Relaxed structures: Pt2Pd2GeSi3

A uniaxial stress strained Pt2Pd2GeSi3 along [010]. Positive strain is tensile. Indices refer to the conventional cell of the ordered crystal (Pm). The atoms and the rest of the lattice relaxed, so that the only stress is the imposed one.

Pt2Pd2GeSi3 (Pm), -0.75% uniaxial strain along [010], relaxed in PBEsol (VASP):
{"group": "Pm", "cell": {"a": 5.606, "b": 3.544, "c": 6.049, "beta": 90.08}, "sites": [["Ge", "1a", 0.6801, 0, 0.0829], ["Pd", "1b", 0.0045, 0.5, 0.1968], ["Pd", "1b", 0.4911, 0.5, 0.3134], ["Pt", "1a", 0.0066, 0, 0.8042], ["Pt", "1a", 0.5008, 0, 0.6852], ["Si", "1a", 0.1794, 0, 0.4213], ["Si", "1b", 0.3191, 0.5, 0.9168], ["Si", "1b", 0.8185, 0.5, 0.5793]]}

Pt2Pd2GeSi3 (Pm), -1.5% uniaxial strain along [010], relaxed in PBEsol (VASP):
{"group": "Pm", "cell": {"a": 5.625, "b": 3.517, "c": 6.067, "beta": 90.06}, "sites": [["Ge", "1a", 0.6803, 0, 0.0813], ["Pd", "1b", 0.0046, 0.5, 0.1973], ["Pd", "1b", 0.4908, 0.5, 0.3131], ["Pt", "1a", 0.0069, 0, 0.8043], ["Pt", "1a", 0.5009, 0, 0.6851], ["Si", "1a", 0.1795, 0, 0.4228], ["Si", "1b", 0.3189, 0.5, 0.918], ["Si", "1b", 0.818, 0.5, 0.5781]]}

Pt2Pd2GeSi3 (Pm), -2.25% uniaxial strain along [010], relaxed in PBEsol (VASP):
{"group": "Pm", "cell": {"a": 5.644, "b": 3.49, "c": 6.085, "beta": 90.04}, "sites": [["Ge", "1a", 0.6805, 0, 0.0797], ["Pd", "1b", 0.0048, 0.5, 0.1976], ["Pd", "1b", 0.4905, 0.5, 0.3129], ["Pt", "1a", 0.0072, 0, 0.8044], ["Pt", "1a", 0.501, 0, 0.685], ["Si", "1a", 0.1795, 0, 0.4243], ["Si", "1b", 0.3188, 0.5, 0.9192], ["Si", "1b", 0.8177, 0.5, 0.5769]]}

Pt2Pd2GeSi3 (Pm), -2.25% uniaxial strain along [010], other dimensions held, relaxed in PBEsol (VASP):
{"group": "Pm", "cell": {"a": 5.587, "b": 3.49, "c": 6.031, "beta": 90.09}, "sites": [["Ge", "1a", 0.6789, 0, 0.0812], ["Pd", "1b", 0.003, 0.5, 0.1961], ["Pd", "1b", 0.4894, 0.5, 0.3136], ["Pt", "1a", 0.0083, 0, 0.8057], ["Pt", "1a", 0.5024, 0, 0.6843], ["Si", "1a", 0.178, 0, 0.4229], ["Si", "1b", 0.3203, 0.5, 0.9189], ["Si", "1b", 0.8196, 0.5, 0.5774]]}
